Relaxed structures: As2Te3

Shear strain was applied to As2Te3 between [001] and [010]. The strain is the decrease of the right angle between them, in hundredths of a radian. Only the atoms relaxed in the strained cells.

As2Te3 (C2/m), +1.5% shear strain between [001] and [010], relaxed in r2SCAN+D3(BJ) (VASP):
{"group": "P-1", "cell": {"a": 4.019, "b": 7.548, "c": 9.955, "alpha": 94.59, "beta": 90.86, "gamma": 105.36}, "sites": [["As", "2i", 0.1237, 0.2352, 0.4396], ["As", "2i", 0.2943, 0.591, 0.8586], ["Te", "2i", 0.122, 0.2555, 0.967], ["Te", "2i", 0.2806, 0.5579, 0.3368], ["Te", "2i", 0.466, 0.9315, 0.7126]]}

As2Te3 (C2/m), +1.5% shear strain between [001] and [010], relaxed in rev-vdW-DF2 (VASP):
{"group": "P-1", "cell": {"a": 4.07, "b": 7.455, "c": 9.893, "alpha": 95.55, "beta": 90.86, "gamma": 105.75}, "sites": [["As", "2i", 0.1196, 0.2308, 0.446], ["As", "2i", 0.2993, 0.5984, 0.8592], ["Te", "2i", 0.118, 0.2475, 0.962], ["Te", "2i", 0.2815, 0.5621, 0.3401], ["Te", "2i", 0.4722, 0.9409, 0.7145]]}

As2Te3 (C2/m), +3% shear strain between [001] and [010], relaxed in r2SCAN+D3(BJ) (VASP):
{"group": "P-1", "cell": {"a": 4.019, "b": 7.545, "c": 9.956, "alpha": 94.36, "beta": 91.72, "gamma": 105.28}, "sites": [["As", "2i", 0.1295, 0.2346, 0.4392], ["As", "2i", 0.2932, 0.591, 0.8586], ["Te", "2i", 0.1164, 0.2555, 0.9669], ["Te", "2i", 0.2822, 0.5576, 0.3367], ["Te", "2i", 0.4664, 0.9318, 0.713]]}

As2Te3 (C2/m), +3% shear strain between [001] and [010], relaxed in rev-vdW-DF2 (VASP):
{"group": "P-1", "cell": {"a": 4.07, "b": 7.452, "c": 9.894, "alpha": 95.32, "beta": 91.72, "gamma": 105.67}, "sites": [["As", "2i", 0.1237, 0.2307, 0.446], ["As", "2i", 0.2996, 0.5984, 0.8592], ["Te", "2i", 0.1122, 0.2475, 0.9619], ["Te", "2i", 0.2819, 0.562, 0.3401], ["Te", "2i", 0.474, 0.9409, 0.7145]]}

As2Te3 (C2/m), +4.5% shear strain between [001] and [010], relaxed in r2SCAN+D3(BJ) (VASP):
{"group": "P-1", "cell": {"a": 4.02, "b": 7.542, "c": 9.957, "alpha": 94.14, "beta": 92.58, "gamma": 105.21}, "sites": [["As", "2i", 0.1359, 0.2341, 0.4388], ["As", "2i", 0.2917, 0.5914, 0.8589], ["Te", "2i", 0.1109, 0.2554, 0.9666], ["Te", "2i", 0.284, 0.557, 0.3364], ["Te", "2i", 0.4662, 0.9321, 0.7134]]}

As2Te3 (C2/m), +4.5% shear strain between [001] and [010], relaxed in rev-vdW-DF2 (VASP):
{"group": "P-1", "cell": {"a": 4.071, "b": 7.449, "c": 9.895, "alpha": 95.09, "beta": 92.58, "gamma": 105.59}, "sites": [["As", "2i", 0.1282, 0.2305, 0.4459], ["As", "2i", 0.3, 0.5986, 0.8593], ["Te", "2i", 0.106, 0.2474, 0.9618], ["Te", "2i", 0.2818, 0.5616, 0.3398], ["Te", "2i", 0.475, 0.9409, 0.7146]]}
